LiAuCuGa (F-43m)

This crystal was modelled from LiAuAgAl (F-43m; itself made from AuAg2Cd by substitution) by replacing Ag by Cu, then replacing Al by Ga.

Method
We optimised the atoms and lattice with plane-wave PBEsol in VASP, keeping the symmetry. For comparison we relaxed it with the machine-learned potential PET-OMat-S.

Computing times, on virtual CPUs of a shared server
Method | k-points | One run
PBEsol (VASP) | 11×11×11 | 38 s on 1 CPU
PET-OMat-S | n/a | under 1 s on 1 CPU
One run is the wall time to compute the 4-atom cell from scratch, at fixed geometry with those k-points, plus any analysis of its bands, orbitals and charges, which differs between methods.

A machine-learned potential finds that this structure, once disturbed, distorts and gains at least 25 meV per atom. The density of states is a broadened average over interpolated bands, and can be 20% or more from the value at the Fermi level itself. The Fermi velocity is from interpolated bands, which at times puts it 10 to 20% too low.

Structure
The crystal is cubic (F-43m). Its primitive cell in JSON:
{"lattice_angstrom": [[0.0, 3.0203, 3.0203], [3.0203, 0.0, 3.0203], [3.0203, 3.0203, 0.0]], "species": ["Li", "Ga", "Cu", "Au"], "fractional": [[0.75, 0.75, 0.75], [0.5, 0.5, 0.5], [0.25, 0.25, 0.25], [0.0, 0.0, 0.0]]}

Properties
Formation energy (eV/atom): PBEsol gives −0.299, PET-OMat-S gives −0.303
Volume per atom (Å³): PBEsol gives 13.78, PET-OMat-S gives 14.47
Density of states at E_F (states/eV per atom): PBEsol gives 0.26
Mean Fermi velocity (10⁵ m/s): PBEsol gives 11.6

It has no band gap in PBEsol.

Stability
At 0 K, PET-OMat-S finds almost no stiffness against one strain.